Relaxed structures: MgH2

In MgH2, one Mg atom in 16 was replaced by Cu, Ga or In. All runs used one cell of 48 atoms, in which the atoms and the lattice relaxed.

Cu substituting for Mg in MgH2 (P42/mnm), 1 in 16, spin-polarized, relaxed in r2SCAN (VASP):
{"group": "Fmmm", "cell": {"a": 11.918, "b": 12.481, "c": 12.613}, "sites": [["Cu", "4b", 0, 0, 0.5], ["H", "8h", 0, 0.1326, 0.5], ["H", "8h", 0, 0.1588, 0], ["H", "16k", 0.25, 0.0977, 0.25], ["H", "16m", 0, 0.0984, 0.2446], ["H", "16n", 0.1153, 0, 0.4039], ["H", "16n", 0.1262, 0, 0.0969], ["H", "16o", 0.2483, 0.1521, 0], ["H", "32p", 0.1248, 0.2465, 0.3483], ["Mg", "4a", 0, 0, 0], ["Mg", "8c", 0, 0.25, 0.25], ["Mg", "8f", 0.25, 0.25, 0.25], ["Mg", "8g", 0.2445, 0, 0.5], ["Mg", "16n", 0.1241, 0, 0.2501], ["Mg", "16o", 0.1261, 0.2456, 0.5]]}

Cu substituting for Mg in MgH2 (P42/mnm), 1 in 16, spin-polarized, relaxed in PBEsol (VASP):
{"group": "Fmmm", "cell": {"a": 11.954, "b": 12.49, "c": 12.594}, "sites": [["Cu", "4b", 0, 0, 0.5], ["H", "8h", 0, 0.1339, 0.5], ["H", "8h", 0, 0.1574, 0], ["H", "16k", 0.25, 0.0975, 0.25], ["H", "16m", 0, 0.0984, 0.2432], ["H", "16n", 0.111, 0, 0.4051], ["H", "16n", 0.127, 0, 0.0967], ["H", "16o", 0.2483, 0.1519, 0], ["H", "32p", 0.1249, 0.2464, 0.3483], ["Mg", "4a", 0, 0, 0], ["Mg", "8c", 0, 0.25, 0.25], ["Mg", "8f", 0.25, 0.25, 0.25], ["Mg", "8g", 0.2436, 0, 0.5], ["Mg", "16n", 0.124, 0, 0.2497], ["Mg", "16o", 0.1256, 0.2455, 0.5]]}

Ga substituting for Mg in MgH2 (P42/mnm), 1 in 16, spin-polarized, relaxed in r2SCAN (VASP):
{"group": "Fmmm", "cell": {"a": 11.984, "b": 12.622, "c": 12.676}, "sites": [["Ga", "4b", 0, 0, 0.5], ["H", "8i", 0, 0, 0.1528], ["H", "8i", 0, 0, 0.3534], ["H", "16j", 0.25, 0.25, 0.0979], ["H", "16m", 0, 0.2497, 0.0975], ["H", "16n", 0.2494, 0, 0.3476], ["H", "16o", 0.1207, 0.0956, 0.5], ["H", "16o", 0.125, 0.0972, 0], ["H", "32p", 0.1248, 0.1522, 0.2504], ["Mg", "4a", 0, 0, 0], ["Mg", "8c", 0, 0.25, 0.25], ["Mg", "8f", 0.25, 0.25, 0.25], ["Mg", "8g", 0.2498, 0, 0], ["Mg", "16n", 0.1253, 0, 0.2493], ["Mg", "16o", 0.1251, 0.249, 0]]}

Ga substituting for Mg in MgH2 (P42/mnm), 1 in 16, spin-polarized, relaxed in PBEsol (VASP):
{"group": "Fmmm", "cell": {"a": 12.065, "b": 12.567, "c": 12.664}, "sites": [["Ga", "4b", 0, 0, 0.5], ["H", "8i", 0, 0, 0.1532], ["H", "8i", 0, 0, 0.3553], ["H", "16j", 0.25, 0.25, 0.098], ["H", "16m", 0, 0.25, 0.0975], ["H", "16n", 0.2491, 0, 0.3477], ["H", "16o", 0.1191, 0.0945, 0.5], ["H", "16o", 0.1251, 0.0973, 0], ["H", "32p", 0.1247, 0.1522, 0.2508], ["Mg", "4a", 0, 0, 0], ["Mg", "8c", 0, 0.25, 0.25], ["Mg", "8f", 0.25, 0.25, 0.25], ["Mg", "8g", 0.2497, 0, 0], ["Mg", "16n", 0.1253, 0, 0.2495], ["Mg", "16o", 0.1251, 0.2494, 0]]}

In substituting for Mg in MgH2 (P42/mnm), 1 in 16, spin-polarized, relaxed in r2SCAN (VASP):
{"group": "Fmmm", "cell": {"a": 12.082, "b": 12.684, "c": 12.786}, "sites": [["H", "8i", 0, 0, 0.1498], ["H", "8i", 0, 0, 0.341], ["H", "16j", 0.25, 0.25, 0.0984], ["H", "16m", 0, 0.2474, 0.403], ["H", "16n", 0.2485, 0, 0.3475], ["H", "16o", 0.1232, 0.0973, 0], ["H", "16o", 0.1345, 0.1004, 0.5], ["H", "32p", 0.1247, 0.1524, 0.2488], ["In", "4b", 0, 0, 0.5], ["Mg", "4a", 0, 0, 0], ["Mg", "8c", 0, 0.25, 0.25], ["Mg", "8f", 0.25, 0.25, 0.25], ["Mg", "8g", 0.2454, 0, 0], ["Mg", "16n", 0.1259, 0, 0.2451], ["Mg", "16o", 0.1262, 0.248, 0]]}

In substituting for Mg in MgH2 (P42/mnm), 1 in 16, spin-polarized, relaxed in PBEsol (VASP):
{"group": "Fmmm", "cell": {"a": 12.162, "b": 12.625, "c": 12.762}, "sites": [["H", "8i", 0, 0, 0.1504], ["H", "8i", 0, 0, 0.3431], ["H", "16j", 0.25, 0.25, 0.0985], ["H", "16m", 0, 0.2472, 0.403], ["H", "16n", 0.2479, 0, 0.3476], ["H", "16o", 0.1233, 0.0973, 0], ["H", "16o", 0.1324, 0.099, 0.5], ["H", "32p", 0.1246, 0.1523, 0.2492], ["In", "4b", 0, 0, 0.5], ["Mg", "4a", 0, 0, 0], ["Mg", "8c", 0, 0.25, 0.25], ["Mg", "8f", 0.25, 0.25, 0.25], ["Mg", "8g", 0.2454, 0, 0], ["Mg", "16n", 0.126, 0, 0.2453], ["Mg", "16o", 0.126, 0.2482, 0]]}
